Relaxed structures: AlAs

In AlAs, every As atom was replaced by P or Sb. Each began in the structure of AlAs, and the atoms and the lattice relaxed within its symmetry.

AlAs (F-43m), relaxed in PBEsol+D3(BJ) (SIESTA):
{"group": "F-43m", "cell": {"a": 5.66}, "sites": [["Al", "4a", 0, 0, 0], ["As", "4d", 0.25, 0.25, 0.75]]}

AlP (F-43m), held on the lattice of AlAs, relaxed in LDA (VASP):
{"group": "F-43m", "cell": {"a": 5.645}, "sites": [["Al", "4a", 0, 0, 0], ["P", "4d", 0.25, 0.25, 0.75]]}

AlP (F-43m), held on the lattice of AlAs, relaxed in PBEsol+D3(BJ) (SIESTA):
{"group": "F-43m", "cell": {"a": 5.66}, "sites": [["Al", "4a", 0, 0, 0], ["P", "4d", 0.25, 0.25, 0.75]]}
